MgScPdIn (F-43m)

The starting structure is a calculated one from the Alexandria database (agm001388378).

Our DFT code relaxed the cell in r2SCAN, with our DFT code's soft PAW datasets, plane waves to 500 eV, Gaussian smearing of 0.1 eV. A copy was also relaxed with the hybrid HSE06 (our DFT code).

Computing times, on virtual CPUs of a shared AMD EPYC server
Method | k-points | One run
r2SCAN (our DFT code) | 9×9×9 | 23 s on 1 CPU
r2SCAN (VASP) | 9×9×9 | not given
OFR2 (VASP) | 9×9×9 | not given
rSCAN (GPAW) | 9×9×9 | not given
HSE06 (our DFT code) | 7×7×7 | 44 s on 2 CPUs
One run is the wall time to compute the 4-atom cell from scratch, at fixed geometry with those k-points, plus any analysis of its bands, orbitals and charges, which differs between methods.

The plasma energy is the unscreened one, from the bands' slopes on the Fermi surface, which was sampled on a fine grid of its own, and not on the k-mesh. It is not the plasmon's energy, which is shifted by transitions between bands. Among metals that have been measured, Drude fits to optical data mostly come within 10% of such values for simple and noble metals. They are up to about 40% lower for transition metals and their compounds, and lower still for strongly correlated ones. The product ρλ of resistivity and mean free path follows from the Fermi surface alone, which was sampled on a fine grid of its own, and not on the k-mesh. It assumes one mean free path λ for all electrons, and gives neither ρ nor λ by itself. The smaller it is, the less resistivity a thin film's or wire's surfaces add. As a guide to real films it is rough: among metals that have been measured, fits to resistivity against thickness match it for some, and are larger for most, at times tenfold. HSE06 tends to make a metal's bands too wide and its moments too large, so a GGA is often nearer to measurement.

data_MgScPdIn
_symmetry_space_group_name_H-M 'F-43m'
_symmetry_Int_Tables_number 216
_cell_length_a 6.74
_cell_length_b 6.74
_cell_length_c 6.74
_cell_angle_alpha 90
_cell_angle_beta 90
_cell_angle_gamma 90
loop_
_atom_site_label
_atom_site_fract_x
_atom_site_fract_y
_atom_site_fract_z
Mg1 0 0 0.5
Sc1 0 0 0
Pd1 0.25 0.25 0.25
In1 0.25 0.25 0.75

At 0 K, PBEsol in our DFT code finds no imaginary vibration in a supercell of 256 atoms.

Formation energy (eV/atom): r2SCAN gives −0.593, HSE06 gives −0.643
Volume per atom (Å³): r2SCAN gives 19.13, HSE06 gives 19.29
Drude plasma energy (mean over directions), in eV: r2SCAN gives 5.41
Resistivity times mean free path, ρλ (mean over directions), in 10⁻¹⁶ Ω m²: r2SCAN gives 11.4

It has no band gap in r2SCAN. It has none in HSE06 either.